Relaxed structures: BeHgCdSe3

In BeHgCdSe3, every Cd atom was replaced by Mg or Mn. Each began in the structure of BeHgCdSe3, and the atoms and the lattice relaxed within its symmetry.

BeHgCdSe3 (Imm2), relaxed in HSE06:
{"group": "Imm2", "cell": {"a": 4.036, "b": 4.047, "c": 18.104}, "sites": [["Be", "2b", 0, 0.5, 0.5002], ["Cd", "2b", 0, 0.5, 0.1569], ["Hg", "2b", 0, 0.5, 0.8434], ["Se", "2a", 0, 0, 0.249], ["Se", "2a", 0, 0, 0.563], ["Se", "2a", 0, 0, 0.9375]]}

BeHgMgSe3 (Imm2), relaxed in PBEsol:
{"group": "Imm2", "cell": {"a": 3.973, "b": 4.006, "c": 17.747}, "sites": [["Be", "2b", 0, 0.5, 0.5017], ["Hg", "2b", 0, 0.5, 0.842], ["Mg", "2b", 0, 0.5, 0.1574], ["Se", "2a", 0, 0, 0.2449], ["Se", "2a", 0, 0, 0.5664], ["Se", "2a", 0, 0, 0.9376]]}

BeHgMgSe3 (Imm2), relaxed in r2SCAN:
{"group": "Imm2", "cell": {"a": 3.995, "b": 4.026, "c": 17.855}, "sites": [["Be", "2a", 0, 0, 0.5022], ["Hg", "2a", 0, 0, 0.8415], ["Mg", "2a", 0, 0, 0.1574], ["Se", "2b", 0, 0.5, 0.2437], ["Se", "2b", 0, 0.5, 0.5676], ["Se", "2b", 0, 0.5, 0.9376]]}

BeHgMnSe3 (Imm2), spin-polarized, not the ground state, relaxed in PBEsol:
{"group": "Imm2", "cell": {"a": 3.924, "b": 3.967, "c": 17.661}, "sites": [["Be", "2b", 0, 0.5, 0.5035], ["Hg", "2b", 0, 0.5, 0.8408], ["Mn", "2b", 0, 0.5, 0.1572], ["Se", "2a", 0, 0, 0.2408], ["Se", "2a", 0, 0, 0.5694], ["Se", "2a", 0, 0, 0.9383]]}

BeHgMnSe3 (Imm2), spin-polarized, not the ground state, relaxed in r2SCAN:
{"group": "Imm2", "cell": {"a": 3.968, "b": 4.003, "c": 17.879}, "sites": [["Be", "2a", 0, 0, 0.5028], ["Hg", "2a", 0, 0, 0.8411], ["Mn", "2a", 0, 0, 0.1573], ["Se", "2b", 0, 0.5, 0.2422], ["Se", "2b", 0, 0.5, 0.5686], ["Se", "2b", 0, 0.5, 0.938]]}

BeHgMnSe3 (Imm2), held on the lattice of BeHgCdSe3, spin-polarized, relaxed in HSE06:
{"group": "Imm2", "cell": {"a": 4.036, "b": 4.048, "c": 18.101}, "sites": [["Be", "2b", 0, 0.5, 0.5021], ["Hg", "2b", 0, 0.5, 0.8413], ["Mn", "2b", 0, 0.5, 0.1573], ["Se", "2a", 0, 0, 0.2442], ["Se", "2a", 0, 0, 0.5678], ["Se", "2a", 0, 0, 0.9373]]}

BeHgMnSe3 (Imm2), held on the lattice of BeHgCdSe3, spin-polarized, relaxed in PBEsol:
{"group": "Imm2", "cell": {"a": 4.005, "b": 4.019, "c": 17.969}, "sites": [["Be", "2b", 0, 0.5, 0.5033], ["Hg", "2b", 0, 0.5, 0.8403], ["Mn", "2b", 0, 0.5, 0.1572], ["Se", "2a", 0, 0, 0.2413], ["Se", "2a", 0, 0, 0.57], ["Se", "2a", 0, 0, 0.9379]]}

BeHgMnSe3 (Imm2), held on the lattice of BeHgCdSe3, spin-polarized, relaxed in r2SCAN:
{"group": "Imm2", "cell": {"a": 4.03, "b": 4.045, "c": 18.172}, "sites": [["Be", "2a", 0, 0, 0.5027], ["Hg", "2a", 0, 0, 0.8408], ["Mn", "2a", 0, 0, 0.1573], ["Se", "2b", 0, 0.5, 0.2425], ["Se", "2b", 0, 0.5, 0.569], ["Se", "2b", 0, 0.5, 0.9377]]}
